Relaxed structures: Sr7Pd2Ag2

One point defect at a time was put into Sr7Pd2Ag2: Ag vacancy (7-fold site); Ag vacancy (8-fold site). The perfect cell has 33 atoms. Its lattice was held, and the atoms relaxed.

Sr7Pd2Ag2 (Imm2), relaxed in r2SCAN:
{"group": "Imm2", "cell": {"a": 4.407, "b": 16.783, "c": 10.358}, "sites": [["Ag", "2a", 0, 0, 0.7353], ["Ag", "2b", 0, 0.5, 0.6692], ["Pd", "4d", 0, 0.2599, 0.9127], ["Sr", "2b", 0, 0.5, 0.0016], ["Sr", "4d", 0, 0.1384, 0.2484], ["Sr", "4d", 0, 0.1879, 0.6137], ["Sr", "4d", 0, 0.382, 0.4078]]}

Sr7Pd2Ag2 (Imm2), relaxed in PBEsol:
{"group": "Imm2", "cell": {"a": 4.335, "b": 16.472, "c": 10.175}, "sites": [["Ag", "2a", 0, 0, 0.2638], ["Ag", "2b", 0, 0.5, 0.3309], ["Pd", "4d", 0, 0.2606, 0.0867], ["Sr", "2b", 0, 0.5, 0.0009], ["Sr", "4d", 0, 0.1393, 0.7531], ["Sr", "4d", 0, 0.1867, 0.3853], ["Sr", "4d", 0, 0.382, 0.5915]]}

A neutral Ag vacancy (7-fold site) in Sr7Pd2Ag2 (Imm2), 33-atom cell, relaxed in r2SCAN:
{"group": "Imm2", "cell": {"a": 13.22, "b": 16.783, "c": 10.358}, "sites": [["Ag", "2b", 0, 0.5, 0.7362], ["Ag", "4c", 0.1661, 0, 0.2396], ["Ag", "4c", 0.1682, 0.5, 0.1696], ["Pd", "4d", 0, 0.2362, 0.9079], ["Pd", "8e", 0.1667, 0.2602, 0.4126], ["Sr", "2a", 0, 0, 0.0092], ["Sr", "4c", 0.1679, 0.5, 0.5028], ["Sr", "4d", 0, 0.1198, 0.4044], ["Sr", "4d", 0, 0.3119, 0.6141], ["Sr", "4d", 0, 0.3627, 0.2494], ["Sr", "8e", 0.1664, 0.1879, 0.1126], ["Sr", "8e", 0.167, 0.3818, 0.9077], ["Sr", "8e", 0.1681, 0.1388, 0.7481]]}

A neutral Ag vacancy (7-fold site) in Sr7Pd2Ag2 (Imm2), 33-atom cell, relaxed in PBEsol:
{"group": "Imm2", "cell": {"a": 13.006, "b": 16.472, "c": 10.175}, "sites": [["Ag", "2b", 0, 0.5, 0.7367], ["Ag", "4c", 0.1664, 0, 0.2407], ["Ag", "4c", 0.1675, 0.5, 0.1693], ["Pd", "4d", 0, 0.2352, 0.9086], ["Pd", "8e", 0.1668, 0.2609, 0.4132], ["Sr", "2a", 0, 0, 0.0072], ["Sr", "4c", 0.1676, 0.5, 0.5001], ["Sr", "4d", 0, 0.1199, 0.4054], ["Sr", "4d", 0, 0.3129, 0.615], ["Sr", "4d", 0, 0.3616, 0.2479], ["Sr", "8e", 0.1665, 0.1866, 0.1138], ["Sr", "8e", 0.1665, 0.3815, 0.9083], ["Sr", "8e", 0.1683, 0.1395, 0.7465]]}

A neutral Ag vacancy (8-fold site) in Sr7Pd2Ag2 (Imm2), 33-atom cell, relaxed in r2SCAN:
{"group": "Imm2", "cell": {"a": 13.22, "b": 16.783, "c": 10.358}, "sites": [["Ag", "2b", 0, 0.5, 0.3369], ["Ag", "4c", 0.1693, 0, 0.8346], ["Ag", "4c", 0.1701, 0.5, 0.9014], ["Pd", "4d", 0, 0.2554, 0.5781], ["Pd", "8e", 0.1662, 0.24, 0.0796], ["Sr", "2b", 0, 0.5, 0.6701], ["Sr", "4c", 0.1677, 0, 0.1652], ["Sr", "4d", 0, 0.1368, 0.9133], ["Sr", "4d", 0, 0.1895, 0.2785], ["Sr", "4d", 0, 0.3826, 0.0741], ["Sr", "8e", 0.1657, 0.3611, 0.4164], ["Sr", "8e", 0.1665, 0.3116, 0.7809], ["Sr", "8e", 0.1702, 0.1193, 0.5765]]}

A neutral Ag vacancy (8-fold site) in Sr7Pd2Ag2 (Imm2), 33-atom cell, relaxed in PBEsol:
{"group": "Imm2", "cell": {"a": 13.006, "b": 16.472, "c": 10.175}, "sites": [["Ag", "2a", 0, 0, 0.0036], ["Ag", "4c", 0.1694, 0, 0.5689], ["Ag", "4c", 0.1707, 0.5, 0.5009], ["Pd", "4d", 0, 0.2443, 0.2455], ["Pd", "8e", 0.1659, 0.2614, 0.7475], ["Sr", "2a", 0, 0, 0.3337], ["Sr", "4c", 0.169, 0.5, 0.8281], ["Sr", "4d", 0, 0.1178, 0.7421], ["Sr", "4d", 0, 0.3134, 0.9467], ["Sr", "4d", 0, 0.3628, 0.5784], ["Sr", "8e", 0.1652, 0.1404, 0.0813], ["Sr", "8e", 0.1661, 0.1874, 0.4486], ["Sr", "8e", 0.1708, 0.3806, 0.244]]}
